Crystal record: WCoRu3 (Cm)

WCoRu3 was built from WNi4 (I4/m) by replacing 75% of the Ni by Ru in an ordered pattern, then replacing Ni by Co.

How was it computed?
The geometry is from r2SCAN (VASP, 500 eV cutoff) under symmetry constraints. Single-point runs followed with RPA@r2SCAN (VASP). Values from PBEsol (VASP) and the machine-learned potential PET-OMat-S follow a separate relaxation.

Computing times, on virtual CPUs of a shared AMD EPYC server
Method | k-points | One run
r2SCAN (VASP) | 12×12×12 | 5.9 min on 16 CPUs
PBEsol (VASP) | 12×12×12 | 3.4 min on 8 CPUs
RPA@r2SCAN (VASP) | n/a | 1.9 h on 16 CPUs
PET-OMat-S | n/a | under 1 s on 1 CPU
One run is the wall time to compute the 5-atom cell from scratch, at fixed geometry with those k-points, plus any analysis of its bands, orbitals and charges, which differs between methods. The RPA's time for a cell covers about twenty starts of its program, on the primitive cell and several k-meshes, which count as one run.

The properties listed below are for a state with no moment on Co. The RPA's numerical error is about 5 meV per atom in a crystal with a clear gap and 15 in one without, or at times three times that, so it doesn't resolve smaller differences. Its formation energies count from magnetic elements whose own energies can be 0.1 to 0.2 eV per atom off. The density of states is a broadened average over interpolated bands, and can be 20% or more from the value at the Fermi level itself.

Where are the atoms?
The crystal is monoclinic (Cm). Its primitive cell in fractional coordinates:
a, b, c = 4.634, 4.634, 4.611 Å; α, β, γ = 99.37°, 99.72°, 132.08°
Ru 0.1899 0.3975 0.5875
Ru 0.8063 0.5926 0.399
Ru 0.6033 0.1991 0.8024
Co 0.4 0.8046 0.2046
W 0.0005 0.0062 0.0066

What does the calculation predict?
Formation energy (eV/atom): r2SCAN gives 0.128, PBEsol gives 0.058, RPA@r2SCAN gives 0.094, PET-OMat-S gives 0.071
Volume per atom (Å³): r2SCAN gives 13.42, PBEsol gives 13.21, PET-OMat-S gives 13.64
Bulk modulus (GPa): PET-OMat-S gives 267
Density of states at E_F (states/eV per atom): r2SCAN gives 0.94, PBEsol gives 0.99

It has no band gap in r2SCAN, and the states at the Fermi level are mainly Ru d and Co d.

What is known of its stability?
At 0 K, PET-OMat-S finds no imaginary vibration in a supercell of 40 atoms. In r2SCAN it is unstable against its elements.